Relaxed structures: Hf2ZrSiC4

In Hf2ZrSiC4, one Si atom in 4 was replaced by B, Al or In. All runs used one cell of 32 atoms, in which the atoms and the lattice relaxed.

Hf2ZrSiC4 (P3m1), relaxed in r2SCAN:
{"group": "P3m1", "cell": {"a": 3.506, "c": 10.985}, "sites": [["C", "1a", 0, 0, 0.5246], ["C", "1a", 0, 0, 0.9938], ["C", "1b", "1/3", "2/3", 0.7365], ["C", "1c", "2/3", "1/3", 0.2536], ["Hf", "1a", 0, 0, 0.7938], ["Hf", "1c", "2/3", "1/3", 0.0563], ["Si", "1b", "1/3", "2/3", 0.5701], ["Zr", "1a", 0, 0, 0.3191]]}

Hf2ZrSiC4 (P3m1), relaxed in PBEsol:
{"group": "P3m1", "cell": {"a": 3.488, "c": 10.905}, "sites": [["C", "1a", 0, 0, 0.746], ["C", "1b", "1/3", "2/3", 0.0054], ["C", "1b", "1/3", "2/3", 0.4753], ["C", "1c", "2/3", "1/3", 0.2637], ["Hf", "1a", 0, 0, 0.9436], ["Hf", "1b", "1/3", "2/3", 0.2056], ["Si", "1c", "2/3", "1/3", 0.4315], ["Zr", "1b", "1/3", "2/3", 0.681]]}

Hf2ZrSiC4 (P3m1), relaxed in r2SCAN+D3(BJ)-ATM:
{"group": "P3m1", "cell": {"a": 3.499, "c": 10.957}, "sites": [["C", "1a", 0, 0, 0.7463], ["C", "1b", "1/3", "2/3", 0.0062], ["C", "1b", "1/3", "2/3", 0.4752], ["C", "1c", "2/3", "1/3", 0.2636], ["Hf", "1a", 0, 0, 0.9437], ["Hf", "1b", "1/3", "2/3", 0.2063], ["Si", "1c", "2/3", "1/3", 0.4301], ["Zr", "1b", "1/3", "2/3", 0.6807]]}

B substituting for Si in Hf2ZrSiC4 (P3m1), 1 in 4, spin-polarized, relaxed in r2SCAN:
32
Lattice="7.179 0.0471 -0.0357 -3.5493 6.3029 0.0325 -0.0551 0.0254 10.4813" pbc="T T T"
C 3.611 0.044 0.028
C 5.399 3.188 0.121
Hf 0.01 0.071 2.144
Hf 1.778 3.172 2.105
Hf 0.056 6.327 2.266
Hf 5.395 3.18 2.365
C 3.544 2.151 2.74
C -1.783 5.282 2.656
C 1.887 5.263 2.735
C 0.083 2.079 2.935
B 0.109 2.835 4.302
Si 2.978 1.882 4.423
Si 2.245 4.862 4.438
Si -1.692 5.209 4.525
C 1.646 3.165 4.917
C -1.202 3.445 4.897
C 3.163 0.175 4.952
C 3.743 5.567 5.16
Zr -1.823 3.224 7.01
Zr 3.518 0.067 7.11
Zr 1.718 3.216 7.242
Zr 3.577 6.366 7.231
C 5.321 1.184 7.678
C 1.737 1.121 7.803
C -0.077 4.273 7.817
C 3.543 4.257 7.818
Hf 1.755 1.108 9.921
Hf 5.306 1.179 9.855
Hf 3.571 4.279 9.946
Hf -0.092 4.272 9.952
C -0.072 0.06 10.433
C 1.735 3.217 10.421

B substituting for Si in Hf2ZrSiC4 (P3m1), 1 in 4, spin-polarized, relaxed in PBEsol:
32
Lattice="6.9839 0.1272 -0.0249 -3.3818 6.1885 0.0123 -0.0371 -0.0004 10.5506" pbc="T T T"
C 3.477 0.075 -0.01
C 1.758 3.15 0.045
C 5.266 3.213 0.078
Hf 0.001 0.031 2.182
Hf 3.492 0.071 2.177
Hf 1.786 3.132 2.222
Hf -1.663 3.059 2.28
C -1.633 5.149 2.694
C 1.874 5.215 2.691
C 3.571 2.142 2.763
C 0.096 2 3.013
B 0.174 2.761 4.361
Si 3.272 1.972 4.534
Si -1.591 5.114 4.541
Si 1.92 5.112 4.517
C 1.684 3.194 4.885
C 0.04 6.233 4.938
C -1.153 3.329 5.02
C 3.628 5.699 5.12
Zr 5.214 3.235 7.085
Zr 1.714 3.168 7.161
Zr 0.064 6.243 7.185
Zr 3.552 6.291 7.225
C 1.698 1.112 7.809
C 5.174 1.183 7.78
C -0.033 4.18 7.865
C 3.448 4.229 7.869
Hf 1.683 1.11 9.949
Hf 5.163 1.185 9.931
Hf -0.038 4.187 9.997
Hf 3.466 4.247 10.001
C 6.924 0.147 10.521

B substituting for Si in Hf2ZrSiC4 (P3m1), 1 in 4, spin-polarized, relaxed in r2SCAN+D3(BJ)-ATM:
32
Lattice="7.157 0.0509 -0.0355 -3.5349 6.2858 0.0331 -0.0547 0.0265 10.4611" pbc="T T T"
C 3.599 0.046 0.022
C 5.385 3.184 0.123
Hf 0.008 0.069 2.138
Hf 1.775 3.163 2.107
Hf 0.059 6.313 2.254
Hf 5.382 3.174 2.36
C 3.54 2.147 2.734
C -1.773 5.268 2.652
C 1.881 5.251 2.727
C 0.084 2.067 2.934
B 0.112 2.823 4.297
Si 2.987 1.882 4.421
Si 2.224 4.866 4.435
Si -1.684 5.197 4.518
C 3.169 0.17 4.944
C 1.646 3.159 4.905
C -1.199 3.432 4.89
C 3.73 5.569 5.147
Zr -1.819 3.214 6.998
Zr 3.509 0.068 7.101
Zr 7.104 0.07 7.183
Zr 1.715 3.21 7.221
C 5.305 1.186 7.665
C 1.732 1.123 7.785
C -0.076 4.261 7.803
C 3.532 4.252 7.802
Hf 5.29 1.182 9.837
Hf 1.748 1.11 9.901
Hf -0.09 4.262 9.934
Hf 3.561 4.271 9.927
C -0.072 0.06 10.411
C 1.732 3.21 10.406

Al substituting for Si in Hf2ZrSiC4 (P3m1), 1 in 4, spin-polarized, relaxed in r2SCAN:
{"group": "P3m1", "cell": {"a": 7.078, "c": 10.832}, "sites": [["Al", "1a", 0, 0, 0.4382], ["C", "1a", 0, 0, 0.255], ["C", "1b", "1/3", "2/3", 0.0058], ["C", "1b", "1/3", "2/3", 0.4742], ["C", "1c", "2/3", "1/3", 0.7468], ["C", "3d", 0.1665, 0.3331, 0.7448], ["C", "3d", 0.333, 0.1665, 0.0045], ["C", "3d", 0.3489, 0.1745, 0.474], ["C", "3d", 0.5002, 0.0004, 0.2624], ["Hf", "1b", "1/3", "2/3", 0.2098], ["Hf", "1c", "2/3", "1/3", 0.9451], ["Hf", "3d", 0.1667, 0.3334, 0.9445], ["Hf", "3d", 0.3341, 0.1671, 0.2082], ["Si", "3d", 0.5049, 0.0098, 0.4314], ["Zr", "1b", "1/3", "2/3", 0.6803], ["Zr", "3d", 0.3343, 0.1671, 0.6811]]}

Al substituting for Si in Hf2ZrSiC4 (P3m1), 1 in 4, spin-polarized, relaxed in PBEsol (doubtful):
{"group": "P3m1", "cell": {"a": 7.049, "c": 10.718}, "sites": [["Al", "1a", 0, 0, 0.4397], ["C", "1a", 0, 0, 0.2554], ["C", "1b", "1/3", "2/3", 0.0029], ["C", "1b", "1/3", "2/3", 0.4731], ["C", "1c", "2/3", "1/3", 0.7467], ["C", "3d", 0.001, 0.5005, 0.2617], ["C", "3d", 0.1666, 0.3332, 0.7442], ["C", "3d", 0.3329, 0.1665, 0.004], ["C", "3d", 0.3501, 0.175, 0.4741], ["Hf", "1b", "1/3", "2/3", 0.2073], ["Hf", "1c", "2/3", "1/3", 0.9459], ["Hf", "3d", 0.1664, 0.3328, 0.9446], ["Hf", "3d", 0.3328, 0.1664, 0.2091], ["Si", "3d", 0.5051, 0.0102, 0.4332], ["Zr", "1b", "1/3", "2/3", 0.6806], ["Zr", "3d", 0.3345, 0.1672, 0.6813]]}

Al substituting for Si in Hf2ZrSiC4 (P3m1), 1 in 4, spin-polarized, relaxed in r2SCAN+D3(BJ)-ATM:
{"group": "P3m1", "cell": {"a": 7.064, "c": 10.8}, "sites": [["Al", "1a", 0, 0, 0.4385], ["C", "1a", 0, 0, 0.255], ["C", "1b", "1/3", "2/3", 0.0056], ["C", "1b", "1/3", "2/3", 0.4739], ["C", "1c", "2/3", "1/3", 0.7466], ["C", "3d", 0.1665, 0.3331, 0.7447], ["C", "3d", 0.3331, 0.1665, 0.0046], ["C", "3d", 0.3487, 0.1744, 0.4737], ["C", "3d", 0.5001, 0.0003, 0.2624], ["Hf", "1b", "1/3", "2/3", 0.2097], ["Hf", "1c", "2/3", "1/3", 0.9452], ["Hf", "3d", 0.1667, 0.3333, 0.9445], ["Hf", "3d", 0.3341, 0.1671, 0.2085], ["Si", "3d", 0.5048, 0.0095, 0.4316], ["Zr", "1b", "1/3", "2/3", 0.6803], ["Zr", "3d", 0.3343, 0.1671, 0.681]]}

In substituting for Si in Hf2ZrSiC4 (P3m1), 1 in 4, spin-polarized, relaxed in r2SCAN:
{"group": "P3m1", "cell": {"a": 7.132, "c": 10.831}, "sites": [["C", "1a", 0, 0, 0.2433], ["C", "1b", "1/3", "2/3", 0.0085], ["C", "1b", "1/3", "2/3", 0.4716], ["C", "1c", "2/3", "1/3", 0.7497], ["C", "3d", 0.1676, 0.3353, 0.7445], ["C", "3d", 0.3326, 0.1663, 0.0007], ["C", "3d", 0.3698, 0.1849, 0.4793], ["C", "3d", 0.5015, 0.003, 0.2611], ["Hf", "1b", "1/3", "2/3", 0.2145], ["Hf", "1c", "2/3", "1/3", 0.9458], ["Hf", "3d", 0.1678, 0.3357, 0.9445], ["Hf", "3d", 0.3368, 0.1684, 0.2033], ["In", "1a", 0, 0, 0.448], ["Si", "3d", 0.5091, 0.0182, 0.4305], ["Zr", "1b", "1/3", "2/3", 0.6777], ["Zr", "3d", 0.3358, 0.1679, 0.6858]]}

In substituting for Si in Hf2ZrSiC4 (P3m1), 1 in 4, spin-polarized, relaxed in PBEsol (doubtful):
{"group": "P3m1", "cell": {"a": 7.1, "c": 10.718}, "sites": [["C", "1a", 0, 0, 0.2449], ["C", "1b", "1/3", "2/3", 0.0062], ["C", "1b", "1/3", "2/3", 0.4702], ["C", "1c", "2/3", "1/3", 0.7494], ["C", "3d", 0.1679, 0.3357, 0.7442], ["C", "3d", 0.3325, 0.1662, 0.9998], ["C", "3d", 0.3701, 0.185, 0.4795], ["C", "3d", 0.501, 0.0019, 0.2602], ["Hf", "1b", "1/3", "2/3", 0.2122], ["Hf", "1c", "2/3", "1/3", 0.9465], ["Hf", "3d", 0.1677, 0.3354, 0.9448], ["Hf", "3d", 0.3355, 0.1678, 0.2038], ["In", "1a", 0, 0, 0.4502], ["Si", "3d", 0.5082, 0.0165, 0.4319], ["Zr", "1b", "1/3", "2/3", 0.6781], ["Zr", "3d", 0.3355, 0.1677, 0.686]]}

In substituting for Si in Hf2ZrSiC4 (P3m1), 1 in 4, spin-polarized, relaxed in r2SCAN+D3(BJ)-ATM:
{"group": "P3m1", "cell": {"a": 7.119, "c": 10.795}, "sites": [["C", "1a", 0, 0, 0.2434], ["C", "1b", "1/3", "2/3", 0.0081], ["C", "1b", "1/3", "2/3", 0.4714], ["C", "1c", "2/3", "1/3", 0.7497], ["C", "3d", 0.1676, 0.3352, 0.7444], ["C", "3d", 0.3326, 0.1663, 0.0007], ["C", "3d", 0.3696, 0.1848, 0.479], ["C", "3d", 0.5013, 0.0027, 0.261], ["Hf", "1b", "1/3", "2/3", 0.2143], ["Hf", "1c", "2/3", "1/3", 0.946], ["Hf", "3d", 0.1678, 0.3356, 0.9446], ["Hf", "3d", 0.3369, 0.1684, 0.2037], ["In", "1a", 0, 0, 0.4484], ["Si", "3d", 0.5088, 0.0177, 0.4306], ["Zr", "1b", "1/3", "2/3", 0.6779], ["Zr", "3d", 0.3358, 0.1679, 0.6858]]}
